PtCo2Al6 (P4/mmm)

This crystal was derived from PtCu2Al6 (P4/mmm; itself made from Al2Cu by substitution) by replacing Cu by Co.

How was it computed?
We optimised the atoms and lattice with plane-wave PBE in VASP, keeping the symmetry. For comparison we relaxed it with the machine-learned potential MACE-MPA-0.

Computing times, on virtual CPUs of a shared server
Method | k-points | One run
PBE (VASP) | 8×8×4 | 1.7 min on 1 CPU
MACE-MPA-0 | n/a | under 1 s on 1 CPU
One run is the wall time to compute the 9-atom cell from scratch, at fixed geometry with those k-points, plus any analysis of its bands, orbitals and charges, which differs between methods.

The density of states is a broadened average over interpolated bands, and can be 20% or more from the value at the Fermi level itself. The properties listed below are for a state with no moment on Co.

Where are the atoms?
data_PtCo2Al6
_symmetry_space_group_name_H-M 'P4/mmm'
_symmetry_Int_Tables_number 123
_cell_length_a 4.197
_cell_length_b 4.197
_cell_length_c 8.135
_cell_angle_alpha 90
_cell_angle_beta 90
_cell_angle_gamma 90
loop_
_atom_site_label
_atom_site_fract_x
_atom_site_fract_y
_atom_site_fract_z
Al1 0 0.5 0.1795
Al2 0 0.5 0.5
Co1 0 0 0.3389
Pt1 0 0 0

What does the calculation predict?
Property | PBE | MACE-MPA-0
Formation energy (eV/atom) | −0.495 | −0.511
Volume per atom (Å³) | 15.92 | 15.66
Bulk modulus (GPa) | n/a | 138
Density of states at E_F (states/eV per atom) | 0.51 | n/a

It has no band gap in PBE. The force field EAM disagrees on the volume per atom, giving 17.08 Å³.

What is known of its stability?
At 0 K, MACE-MPA-0 finds it unstable, with imaginary vibration in a supercell of 36 atoms (down to 56i cm⁻¹).